Relaxed structures: HfW2MoN4

Shear strain was applied to HfW2MoN4 between [1-100] and [11-20]. The strain is the decrease of the right angle between them, in hundredths of a radian. Only the atoms relaxed in the strained cells.

HfW2MoN4 (P3m1), +1.5% shear strain between [1-100] and [11-20], relaxed in PBE (VASP):
8
Lattice="2.5218 1.4685 0 -2.5001 1.4309 0 0 0 11.624" pbc="T T T"
N 0.848 1.444 1.421
W 0.022 2.898 2.866
N -0.826 1.452 4.278
Hf 0 0.001 5.827
N 0.848 1.449 7.35
Mo 0 0.001 8.751
N -0.826 1.453 10.21
W 0.022 2.898 11.605

HfW2MoN4 (P3m1), +3% shear strain between [1-100] and [11-20], relaxed in PBE (VASP):
8
Lattice="2.5327 1.4873 0 -2.4892 1.412 0 0 0 11.624" pbc="T T T"
N 0.859 1.439 1.422
W 0.043 2.899 2.866
N -0.815 1.456 4.277
Hf 0 0.002 5.827
N 0.859 1.448 7.351
Mo 0 0 8.751
N -0.815 1.457 10.211
W 0.044 2.897 11.604

HfW2MoN4 (P3m1), +4.5% shear strain between [1-100] and [11-20], relaxed in PBE (VASP):
8
Lattice="2.5435 1.5062 0 -2.4783 1.3932 0 0 0 11.624" pbc="T T T"
N 0.869 1.435 1.421
W 0.065 2.898 2.866
N -0.803 1.458 4.277
Hf 0 0.002 5.827
N 0.869 1.446 7.351
Mo 0.001 0.001 8.751
N -0.805 1.461 10.211
W 0.065 2.897 11.604
